Triclinic Ba2SeS3 from first principles

This crystal was built from BaS2 (C2/c) by replacing 25% of the S by Se in an ordered pattern.

Method
We optimised the atoms and lattice with plane-wave PBE in VASP. We then ran the hybrid HSE06 (VASP) and MS2 (GPAW) on the result. For comparison we relaxed it with the machine-learned potential PET-MAD-S 1.6.

Computing times, on virtual CPUs of a shared server
Method | k-points | One run
PBE (VASP) | 6×6×3 | not given
MS2 (GPAW) | 6×6×3 | 5 min on 2 CPUs
HSE06 (VASP) | 3×3×2 | not given
PET-MAD-S 1.6 | n/a | under 1 s on 1 CPU
One run is the wall time to compute the 6-atom cell from scratch, at fixed geometry with those k-points, plus any analysis of its bands, orbitals and charges, which differs between methods.

The formation energy's elemental references include the S8 molecule.

Structure
The crystal is triclinic (P1). Its primitive cell in POSCAR format:
Ba2SeS3
1.0
4.7462 -2.4769 -0.0146
4.6954 2.3788 0.01
-4.3051 0.0851 8.1072
Se S Ba
1 3 2
Direct
0.4771 0.2055 0.4743
0.8079 0.5176 0.018
0.1918 0.4871 0.9821
0.527 0.7855 0.5265
0.1379 0.8661 0.7541
0.8583 0.1382 0.2449

Ba has 6 S at 3.17 to 3.37 and 2 Se at 3.22 to 3.35 Å.

Properties
Band gap (eV): PBE gives 1.16, HSE06 gives 2.12, MS2 gives 1.66
Formation energy (eV/atom): PBE gives −1.433, PET-MAD-S 1.6 gives −1.696
Volume per atom (Å³): PBE gives 30.96, PET-MAD-S 1.6 gives 30.77
Mean static permittivity: PBE gives 11.4
Bulk modulus (GPa): PBE gives 34, PET-MAD-S 1.6 gives 34
Harmonic-mean hole mass (m_e): PBE gives 1.32, MS2 gives 1.34
Mean electronic permittivity: PBE gives 5.68

In PBE the gap is indirect; the valence edge is mainly S p and Se p; the conduction edge is mainly Se p and S p.

Stability
At 0 K, PBE finds no imaginary vibration at the zone centre. Its PBE energy of mixing from BaS2 and BaSe2 in the C2/c structure is +10 meV/atom.